Crystal record: W2TiMoSi4 (Pm)

The starting structure is that of TiSi (Pnma), with 1/2 of the Ti replaced by W and 1/4 of the Ti replaced by Mo in one ordered arrangement.

Method
r2SCAN: meta-GGA DFT (our DFT code), gave the structure
PBEsol: plane-wave DFT (our DFT code), relaxed for itself

Computing times, on virtual CPUs of a shared AMD EPYC server
Method | k-points | One run
r2SCAN (our DFT code) | 8×10×7 | 2.4 min on 1 CPU
PBEsol (our DFT code) | 8×10×7 | 93 s on 1 CPU
TPSS (Quantum ESPRESSO) | 8×10×7 | not given
HSE06 (our DFT code) | 7×8×6 | 2.2 min on 4 CPUs
One run is the wall time to compute the 8-atom cell from scratch, at fixed geometry with those k-points, plus any analysis of its bands, orbitals and charges, which differs between methods.

The resistivity is only the part that phonons cause in a perfect, ordered crystal, by the Boltzmann equation with harmonic phonons and no thermal expansion. In tests, half of 74 compounds measured 1.1 to 2 times r2SCAN's value, or 1.2 to 2.1 times PBEsol's, in part from their defects. A quarter measured more, carbides often several times as much, and a few about a third less than was computed. Spin-orbit coupling is left out, and can matter with W: in tests with Ta, W, Re, Ir and Pt, leaving it out put the resistivity 4 to 36% low. The mean over directions is the inverse of the mean conductivity, and is near a polycrystal's value.

Properties
Method | Formation energy (eV/atom) | Volume per atom (Å³) | Resistivity from phonons at 300 K (mean over directions), in μΩ cm | Bulk modulus (GPa)
r2SCAN | −0.287 | 14.17 | 76 | n/a
PBEsol | −0.372 | 14.05 | 68 | 219

It has no band gap in r2SCAN, and the states at the Fermi level are mainly W d and Ti d. It has none in HSE06 either.

Stability
At 0 K, r2SCAN finds no imaginary vibration in a supercell of 144 atoms, though the machine-learned potential MACE-MPA-0 finds it unstable, with imaginary vibration in a supercell of 64 atoms (down to 61i cm⁻¹).

Structure
The crystal is monoclinic, Pm (No. 6), with a = 4.760 Å, b = 4.075 Å, c = 5.846 Å, β = 90.9°. Its sites are Si 1b (0.854, 1/2, 0.453), 1a (0.147, 0, 0.557), 1a (0.342, 0, 0.034), 1b (0.655, 1/2, 0.956); Ti 1b (0.357, 1/2, 0.325); Mo 1b (0.146, 1/2, 0.819); W 1a (0.646, 0, 0.678), 1a (0.853, 0, 0.179).